Relaxed structures: RuCo2Cu

One point defect at a time was put into RuCo2Cu: Cu vacancy; Ru-on-Cu antisite. The perfect cell has 36 atoms. Its lattice was held, and the atoms relaxed.

RuCo2Cu (I-4m2), spin-polarized, relaxed in r2SCAN+rVV10:
{"group": "I-4m2", "cell": {"a": 3.643, "c": 7.207}, "sites": [["Co", "2b", 0, 0, 0.5], ["Co", "2c", 0, 0.5, 0.25], ["Cu", "2a", 0, 0, 0], ["Ru", "2d", 0, 0.5, 0.75]]}

A neutral Cu vacancy in RuCo2Cu (I-4m2), 36-atom cell, spin-polarized, relaxed in r2SCAN:
{"group": "I-4m2", "cell": {"a": 10.968, "c": 7.23}, "sites": [["Co", "2b", 0, 0, 0.5], ["Co", "2c", 0, 0.5, 0.25], ["Co", "8g", 0.1662, 0.1662, 0], ["Co", "8h", 0.1669, 0.3331, 0.75], ["Co", "8i", 0, 0.1664, 0.2461], ["Co", "8i", 0, 0.3313, 0.504], ["Cu", "8g", 0.1656, 0.1656, 0.5], ["Cu", "8i", 0, 0.3336, 0.9992], ["Ru", "2d", 0, 0.5, 0.75], ["Ru", "8h", 0.1662, 0.3338, 0.25], ["Ru", "8i", 0, 0.1622, 0.7566]]}

A neutral Cu vacancy in RuCo2Cu (I-4m2), 36-atom cell, spin-polarized, relaxed in PBEsol (doubtful):
{"group": "I-4m2", "cell": {"a": 10.527, "c": 7.284}, "sites": [["Co", "2a", 0, 0, 0], ["Co", "2d", 0, 0.5, 0.75], ["Co", "8g", 0.1654, 0.1654, 0.5], ["Co", "8h", 0.1669, 0.3331, 0.25], ["Co", "8i", 0, 0.1657, 0.746], ["Co", "8i", 0, 0.3313, 0.0023], ["Cu", "8g", 0.1657, 0.1657, 0], ["Cu", "8i", 0, 0.3333, 0.4991], ["Ru", "2c", 0, 0.5, 0.25], ["Ru", "8h", 0.1672, 0.3328, 0.75], ["Ru", "8i", 0, 0.1582, 0.2601]]}

A neutral Cu vacancy in RuCo2Cu (I-4m2), 36-atom cell, spin-polarized, relaxed in r2SCAN+rVV10:
{"group": "I-4m2", "cell": {"a": 10.928, "c": 7.207}, "sites": [["Co", "2b", 0, 0, 0.5], ["Co", "2c", 0, 0.5, 0.25], ["Co", "8g", 0.1663, 0.1663, 0], ["Co", "8h", 0.1669, 0.3331, 0.75], ["Co", "8i", 0, 0.1663, 0.2459], ["Co", "8i", 0, 0.3312, 0.5038], ["Cu", "8g", 0.1656, 0.1656, 0.5], ["Cu", "8i", 0, 0.3337, 0.9992], ["Ru", "2d", 0, 0.5, 0.75], ["Ru", "8h", 0.1663, 0.3337, 0.25], ["Ru", "8i", 0, 0.1621, 0.7569]]}

A neutral Ru-on-Cu antisite in RuCo2Cu (I-4m2), 36-atom cell, spin-polarized, relaxed in r2SCAN:
{"group": "I-4m2", "cell": {"a": 10.968, "c": 7.23}, "sites": [["Co", "2b", 0, 0, 0.5], ["Co", "2c", 0, 0.5, 0.25], ["Co", "8g", 0.1679, 0.1679, 0], ["Co", "8h", 0.1666, 0.3334, 0.75], ["Co", "8i", 0, 0.1682, 0.2551], ["Co", "8i", 0, 0.3344, 0.4989], ["Cu", "8g", 0.1668, 0.1668, 0.5], ["Cu", "8i", 0, 0.3331, 0.0003], ["Ru", "2a", 0, 0, 0], ["Ru", "2d", 0, 0.5, 0.75], ["Ru", "8h", 0.1669, 0.3331, 0.25], ["Ru", "8i", 0, 0.1669, 0.7502]]}

A neutral Ru-on-Cu antisite in RuCo2Cu (I-4m2), 36-atom cell, spin-polarized, relaxed in PBEsol (doubtful):
{"group": "I-4m2", "cell": {"a": 10.527, "c": 7.284}, "sites": [["Co", "2b", 0, 0, 0.5], ["Co", "2c", 0, 0.5, 0.25], ["Co", "8g", 0.1675, 0.1675, 0], ["Co", "8h", 0.1662, 0.3338, 0.75], ["Co", "8i", 0, 0.169, 0.249], ["Co", "8i", 0, 0.3357, 0.4968], ["Cu", "8g", 0.1656, 0.1656, 0.5], ["Cu", "8i", 0, 0.3339, 0.0002], ["Ru", "2a", 0, 0, 0], ["Ru", "2d", 0, 0.5, 0.75], ["Ru", "8h", 0.1674, 0.3326, 0.25], ["Ru", "8i", 0, 0.1669, 0.7512]]}

A neutral Ru-on-Cu antisite in RuCo2Cu (I-4m2), 36-atom cell, spin-polarized, relaxed in r2SCAN+rVV10:
{"group": "I-4m2", "cell": {"a": 10.928, "c": 7.207}, "sites": [["Co", "2b", 0, 0, 0.5], ["Co", "2c", 0, 0.5, 0.25], ["Co", "8g", 0.1679, 0.1679, 0], ["Co", "8h", 0.1667, 0.3333, 0.75], ["Co", "8i", 0, 0.1683, 0.2551], ["Co", "8i", 0, 0.3345, 0.4991], ["Cu", "8g", 0.1669, 0.1669, 0.5], ["Cu", "8i", 0, 0.333, 0.0003], ["Ru", "2a", 0, 0, 0], ["Ru", "2d", 0, 0.5, 0.75], ["Ru", "8h", 0.1669, 0.3331, 0.25], ["Ru", "8i", 0, 0.1669, 0.7501]]}
